Relaxed structures: In3GaAl2N6

The Al and Ga atoms of In3GaAl2N6 were arranged in different patterns on the sites that they share. All patterns used one cell of 24 atoms with 6 of these sites, and the atoms and the lattice relaxed.

In3GaAl2N6 (P3m1), P3m1 order with 25% unlike pairs, relaxed in PBEsol (VASP):
{"group": "P3m1", "cell": {"a": 3.324, "c": 16.389}, "sites": [["Al", "1b", "1/3", "2/3", 0.3264], ["Al", "1b", "1/3", "2/3", 0.9948], ["Ga", "1a", 0, 0, 0.8428], ["In", "1a", 0, 0, 0.1607], ["In", "1a", 0, 0, 0.4922], ["In", "1b", "1/3", "2/3", 0.6746], ["N", "1a", 0, 0, 0.0277], ["N", "1a", 0, 0, 0.359], ["N", "1a", 0, 0, 0.7255], ["N", "1b", "1/3", "2/3", 0.2124], ["N", "1b", "1/3", "2/3", 0.5441], ["N", "1b", "1/3", "2/3", 0.8798]]}

In3GaAl2N6 (P3m1), P3m1 order with 0% unlike pairs, relaxed in PBEsol (VASP):
{"group": "P3m1", "cell": {"a": 3.325, "c": 32.753}, "sites": [["Al", "1a", 0, 0, 0.4219], ["Al", "1b", "1/3", "2/3", 0.165], ["Al", "1b", "1/3", "2/3", 0.4959], ["Al", "1b", "1/3", "2/3", 0.6618], ["Ga", "1a", 0, 0, 0.9202], ["Ga", "1b", "1/3", "2/3", 0.9978], ["In", "1a", 0, 0, 0.0822], ["In", "1a", 0, 0, 0.248], ["In", "1a", 0, 0, 0.5789], ["In", "1a", 0, 0, 0.7447], ["In", "1b", "1/3", "2/3", 0.3392], ["In", "1b", "1/3", "2/3", 0.836], ["N", "1a", 0, 0, 0.0159], ["N", "1a", 0, 0, 0.1813], ["N", "1a", 0, 0, 0.3649], ["N", "1a", 0, 0, 0.5123], ["N", "1a", 0, 0, 0.6781], ["N", "1a", 0, 0, 0.8615], ["N", "1b", "1/3", "2/3", 0.108], ["N", "1b", "1/3", "2/3", 0.2739], ["N", "1b", "1/3", "2/3", 0.4386], ["N", "1b", "1/3", "2/3", 0.6047], ["N", "1b", "1/3", "2/3", 0.7707], ["N", "1b", "1/3", "2/3", 0.9383]]}
